Tetragonal PdCuAsO from first principles

The starting structure is a calculated one from the Open Quantum Materials Database.

How was it computed?
The geometry is from r2SCAN (VASP, 520 eV cutoff) under symmetry constraints. Values from PBEsol (Quantum ESPRESSO) and the machine-learned potential SevenNet-l3i5 follow a separate relaxation.

Computing times, on virtual CPUs of a shared Intel Xeon server
Method | k-points | One run
r2SCAN (VASP) | 10×10×5 | not given
r2SCAN (GPAW) | 10×10×5 | 4.8 min on 8 CPUs
PBEsol (Quantum ESPRESSO) | 10×10×5 | not given
MS-B86bl (VASP) | 10×10×5 | not given
rSCAN (VASP) | 10×10×5 | not given
SevenNet-l3i5 | n/a | under 1 s on 1 CPU
PBEsol+DMFT (w2dynamics) | 10×10×4 | not given
One run is the wall time to compute the 8-atom cell from scratch, at fixed geometry with those k-points, plus any analysis of its bands, orbitals and charges, which differs between methods. DMFT's k-points and times are for primitive cells, which can have fewer atoms, and one run covers its bands and all the iterations of its loop.

The density of states is a broadened average over interpolated bands, and can be 20% or more from the value at the Fermi level itself. The k-mesh alone can make changes of about 3% in the density of states, so its trend here is hardly resolved.

What does the calculation predict?
Formation energy (eV/atom): r2SCAN gives −0.364, PBEsol gives −0.289, SevenNet-l3i5 gives −0.303
Volume per atom (Å³): r2SCAN gives 16.51, PBEsol gives 16.26, SevenNet-l3i5 gives 17.10
Density of states at E_F (states/eV per atom): r2SCAN gives 0.53, PBEsol gives 0.52

It has no band gap in r2SCAN, and the states at the Fermi level are mainly Pd d and Cu d. In GPAW, r2SCAN gives a formation energy of −0.319 eV/atom. The hybrid HSE06 in the program VASP has no result, as it failed a test of convergence. Dynamical mean-field theory (PBEsol+DMFT in w2dynamics; U = 9.4 eV and J = 0.98 eV on Cu d; U = 5.2 eV and J = 0.7 eV on Pd d; a static U of 2 eV on As p and 8 eV on O p) describes the paramagnet at 600 K. Such results depend on U and J, and some true Mott insulators stay metals. The paramagnet is a Fermi liquid. It has a mass enhancement of 1.8 and no large unscreened d moment.

What is known of its stability?
At 0 K, SevenNet-l3i5 finds it unstable against strain.

Where are the atoms?
{"space_group": "P4/nmm (No. 129, origin choice 1)", "abc_angstrom": [3.917, 3.917, 8.606], "angles": [90, 90, 90], "sites": [["O", "2b", 0, 0, 0.5], ["Cu", "2c", 0.5, 0, 0.465], ["As", "2c", 0.5, 0, 0.1751], ["Pd", "2a", 0, 0, 0]]}